Crystal record: MgCr5Te6Se2 (R3m)

MgCr5Te6Se2 was derived from MgCr5S8 (F-43m) by replacing S by Te, then replacing 25% of the Te by Se in an ordered pattern.

How was it computed?
The geometry is from r2SCAN (VASP, 450 eV cutoff) under symmetry constraints. Values from PBEsol (VASP) and the machine-learned potential SevenNet-0 follow a separate relaxation.

Computing times, on virtual CPUs of a shared Intel Xeon server
Method | k-points | One run
r2SCAN (VASP) | 5×5×5 | not given
r2SCAN (GPAW) | 5×5×5 | 8.4 min on 8 CPUs
PBEsol (VASP) | 5×5×5 | not given
HSE06 (VASP) | 3×3×3 | not given
SevenNet-0 | n/a | under 1 s on 1 CPU
PBEsol+DMFT (w2dynamics) | 6×6×6 | not given
One run is the wall time to compute the 14-atom cell from scratch, at fixed geometry with those k-points, plus any analysis of its bands, orbitals and charges, which differs between methods. DMFT's k-points and times are for primitive cells, which can have fewer atoms, and one run covers its bands and all the iterations of its loop.

The density of states is a broadened average over interpolated bands, and can be 20% or more from the value at the Fermi level itself. Bulk MgCr5Te6Se2 was computed with parallel spins. At its relaxed geometry under PBEsol, one antiparallel start ends about 85 meV per magnetic atom higher, and no other order was tried. A review of the runs doubts the density of states, as the average over energy may be far from the value at the Fermi level itself, and can even change the other way.

Where are the atoms?
Trigonal, R3m (No. 160, hexagonal axes), with a = 7.949 Å, c = 19.800 Å
Mg 3a (0, 0, 0.0204)
Te 9b (0.0172, 0.5086, 0.1257), 9b (0.3111, 0.1556, 0.2894)
Se 3a (0, 0, 0.6048), 3a (0, 0, 0.1482)
Cr 3a (0, 0, 0.7321), 9b (0.1675, 0.3349, 0.2083), 3a (0, 0, 0.3744)

What is known of its stability?
At 0 K, SevenNet-0 finds no imaginary vibration at the zone centre. Its r2SCAN energy of mixing from MgCr5Te8 and MgCr5Se8 in the F-43m structure is +15 meV/atom.

What does the calculation predict?
Property | r2SCAN | PBEsol | SevenNet-0
Formation energy (eV/atom) | −0.598 | −0.241 | −0.385
Spin moment per atom (μB) | 1.14 | 1.14 | n/a
Volume per atom (Å³) | 25.80 | 24.56 | 25.99
Bulk modulus (GPa) | n/a | n/a | 53
Density of states within 0.4 eV of E_F (states/eV per atom) | 0.26 | 0.29 | n/a

It has no band gap in r2SCAN, and the states at the Fermi level are mainly Cr d and Te p. OFR2 in the program VASP has no result, as it failed a test of convergence. Dynamical mean-field theory (PBEsol+DMFT in w2dynamics; U = 4.5 eV and J = 0.7 eV on Cr d; a static U of 3 eV on Se p and 2 eV on Te p) describes the paramagnet at 600 K. Such results depend on U and J, and some true Mott insulators stay metals. The paramagnet is a bad metal, in which d electrons of Cr scatter too strongly to form quasiparticles, so it has no mass enhancement. It has unscreened d moments of up to 4.4 μB.